Computed properties of LaTiAgN (Cmcm)

LaTiAgN was modelled from LaZrAgN (Cmcm) by replacing Zr by Ti.

r2SCAN: meta-GGA DFT (VASP), gave the structure
PBEsol: plane-wave DFT (GPAW), relaxed for itself
SevenNet-l3i5: machine-learned potential, relaxed for itself

Computing times, on virtual CPUs of a shared Intel Xeon server
Method | k-points | One run
r2SCAN (VASP) | 11×9×11 | not given
PBEsol (GPAW) | 11×9×11 | 58 min on 8 CPUs
OFR2 (VASP) | 11×9×11 | not given
SevenNet-l3i5 | n/a | under 1 s on 1 CPU
PBEsol+DMFT (w2dynamics) | 10×8×10 | not given
One run is the wall time to compute the 8-atom cell from scratch, at fixed geometry with those k-points, plus any analysis of its bands, orbitals and charges, which differs between methods. DMFT's k-points and times are for primitive cells, which can have fewer atoms, and one run covers its bands and all the iterations of its loop.

The density of states is a broadened average over interpolated bands, and can be 20% or more from the value at the Fermi level itself.

{"space_group": "Cmcm (No. 63)", "abc_angstrom": [3.366, 20.626, 4.214], "angles": [90, 90, 90], "sites": [["N", "4c", 0, 0.2866, 0.25], ["Ti", "4c", 0, 0.725, 0.25], ["Ag", "4c", 0, 0.5418, 0.25], ["La", "4c", 0, 0.1183, 0.75]]}

Property | Method and value
Formation energy (eV/atom) | r2SCAN gives −1.022, PBEsol gives −0.973, SevenNet-l3i5 gives −0.907
Volume per atom (Å³) | r2SCAN gives 18.28, PBEsol gives 17.65, SevenNet-l3i5 gives 18.59
Density of states at E_F (states/eV per atom) | r2SCAN gives 0.51, PBEsol gives 0.57

It has no band gap in r2SCAN, and the states at the Fermi level are mainly Ti d and La d. Dynamical mean-field theory (PBEsol+DMFT in w2dynamics; U = 4.6 eV and J = 0.57 eV on Ti d; a static U of 6 eV on N p; no 4f states) describes the paramagnet at 600 K. Such results depend on U and J, and some true Mott insulators stay metals. The paramagnet is a Fermi liquid. It has a mass enhancement of 1.1 and no large unscreened d moment.

At 0 K, SevenNet-l3i5 finds it unstable against strain.